Relaxed structures: InGa2AlP4

One point defect at a time was put into InGa2AlP4: In-on-Al antisite; Ga vacancy (site 1 of 2). The perfect cell has 32 atoms. Its lattice was held, and the atoms relaxed.

A neutral In-on-Al antisite in InGa2AlP4 (Cm), 32-atom cell, relaxed in PBEsol (VASP):
32
Lattice="3.9146 6.7766 0 -3.9146 6.7766 0 3.9146 0.0244 12.9246" pbc="T T T"
In -1.957 5.639 0.044
P -0.006 2.276 2.391
P 0.006 9.053 2.391
P -1.957 5.64 2.55
P 1.957 5.647 2.497
Ga 0.016 4.515 3.246
Ga -1.957 7.932 3.159
Ga 1.957 7.915 3.186
Ga -0.016 11.292 3.246
P 1.957 1.154 5.49
P 1.957 7.819 5.541
P 0.087 4.569 5.595
P 3.827 4.569 5.595
Al 1.957 5.668 6.458
In 0.008 9.032 6.486
In 3.907 9.032 6.486
In 1.957 12.447 6.484
P 1.957 5.683 8.87
P 3.916 2.264 8.996
P 5.872 5.68 9.011
P 3.913 9.04 8.996
Ga 3.896 4.534 9.683
Ga 1.957 7.92 9.749
Ga 3.933 11.311 9.683
Ga 5.872 7.941 9.767
P 3.9 4.442 12.025
P 3.929 11.218 12.025
P 1.957 8.016 12.113
P 5.872 8.028 12.119
Al 3.914 2.288 12.923
In 5.872 5.659 12.914
Al 3.915 9.065 12.923

A neutral Ga vacancy (site 1 of 2) in InGa2AlP4 (Cm), 32-atom cell, spin-polarized, relaxed in PBEsol (VASP):
31
Lattice="3.9146 6.7766 0 -3.9146 6.7766 0 3.9146 0.0244 12.9246" pbc="T T T"
Al 0 8.931 0.018
P 0 2.237 2.414
P -1.914 5.593 2.44
P 1.914 5.593 2.44
P 0 9.069 2.412
Ga -1.924 7.894 3.188
Ga 1.924 7.894 3.188
Ga 0 11.319 3.25
Ga 0 4.484 3.302
P 2.066 1.184 5.582
P 3.915 4.847 5.638
P 1.849 7.961 5.582
P 0 4.643 5.658
Al 1.893 5.809 6.507
In 3.915 9.036 6.483
Al 2.022 12.586 6.507
In 0 9.348 6.704
P 1.923 5.831 8.878
P 5.906 5.831 8.878
P 3.915 9.106 9
P 3.915 2.632 9.491
Ga 3.915 11.403 9.594
Ga 1.946 8.001 9.802
Ga 5.883 8.001 9.802
P 3.915 3.969 11.513
P 3.915 11.08 11.949
P 2.012 7.818 12.159
P 5.817 7.818 12.159
In 2.072 5.39 12.765
In 5.757 5.39 12.765
Al 3.915 2.049 12.923
